Relaxed structures: B3NP2

In B3NP2, every B atom was replaced by Al or Ga. Each began in the structure of B3NP2, and the atoms and the lattice relaxed within its symmetry.

B3NP2 (Imm2), relaxed in AM05 (VASP):
{"group": "Imm2", "cell": {"a": 2.988, "b": 9.006, "c": 4.232}, "sites": [["B", "2a", 0, 0, 0.0547], ["B", "4d", 0, 0.3564, 0.9686], ["N", "2b", 0, 0.5, 0.7574], ["P", "4d", 0, 0.1639, 0.7504]]}

Al3NP2 (Imm2), relaxed in AM05 (VASP):
{"group": "Imm2", "cell": {"a": 3.591, "b": 10.926, "c": 5.033}, "sites": [["Al", "2a", 0, 0, 0.0607], ["Al", "4d", 0, 0.3567, 0.9654], ["N", "2b", 0, 0.5, 0.7491], ["P", "4d", 0, 0.163, 0.7547]]}

Ga3NP2 (Imm2), relaxed in AM05 (VASP):
{"group": "Imm2", "cell": {"a": 3.623, "b": 10.927, "c": 5.087}, "sites": [["Ga", "2a", 0, 0, 0.9506], ["Ga", "4d", 0, 0.3539, 0.0276], ["N", "2b", 0, 0.5, 0.2501], ["P", "4d", 0, 0.1641, 0.2471]]}
